Relaxed structures: Pb2TeS

One point defect at a time was put into Pb2TeS: S vacancy; Te-on-S antisite; Te-on-Pb antisite (next to 2 S and 4 Te). The perfect cell has 32 atoms. Its lattice was held, and the atoms relaxed.

A neutral S vacancy in Pb2TeS (P4/mmm), 32-atom cell, relaxed in PBEsol (GPAW):
{"group": "I4/mmm", "cell": {"a": 12.398, "c": 12.403}, "sites": [["Pb", "4d", 0, 0.5, 0.25], ["Pb", "4e", 0, 0, 0.2633], ["Pb", "8f", 0.25, 0.25, 0.25], ["Pb", "8i", 0, 0.2657, 0], ["Pb", "8j", 0, 0.2488, 0.5], ["S", "2b", 0, 0, 0.5], ["S", "4c", 0, 0.5, 0], ["S", "8h", 0.2488, 0.2488, 0.5], ["Te", "16n", 0, 0.2499, 0.25]]}

A neutral Te-on-S antisite in Pb2TeS (P4/mmm), 32-atom cell, relaxed in PBEsol (GPAW):
{"group": "I4/mmm", "cell": {"a": 12.398, "c": 12.403}, "sites": [["Pb", "4d", 0, 0.5, 0.25], ["Pb", "4e", 0, 0, 0.2626], ["Pb", "8f", 0.25, 0.25, 0.25], ["Pb", "8i", 0, 0.2609, 0], ["Pb", "8j", 0, 0.2498, 0.5], ["S", "2b", 0, 0, 0.5], ["S", "4c", 0, 0.5, 0], ["S", "8h", 0.2483, 0.2483, 0.5], ["Te", "2a", 0, 0, 0], ["Te", "16n", 0, 0.25, 0.2499]]}

A neutral Te-on-Pb antisite (next to 2 S and 4 Te) in Pb2TeS (P4/mmm), 32-atom cell, spin-polarized, relaxed in PBEsol (GPAW):
{"group": "I4/mmm", "cell": {"a": 12.398, "c": 12.403}, "sites": [["Pb", "2a", 0, 0, 0], ["Pb", "4c", 0, 0.5, 0], ["Pb", "8h", 0.2493, 0.2493, 0], ["Pb", "16n", 0, 0.2472, 0.2488], ["S", "4d", 0, 0.5, 0.25], ["S", "4e", 0, 0, 0.2334], ["S", "8f", 0.25, 0.25, 0.25], ["Te", "2b", 0, 0, 0.5], ["Te", "8i", 0, 0.2512, 0], ["Te", "8j", 0, 0.2442, 0.5]]}
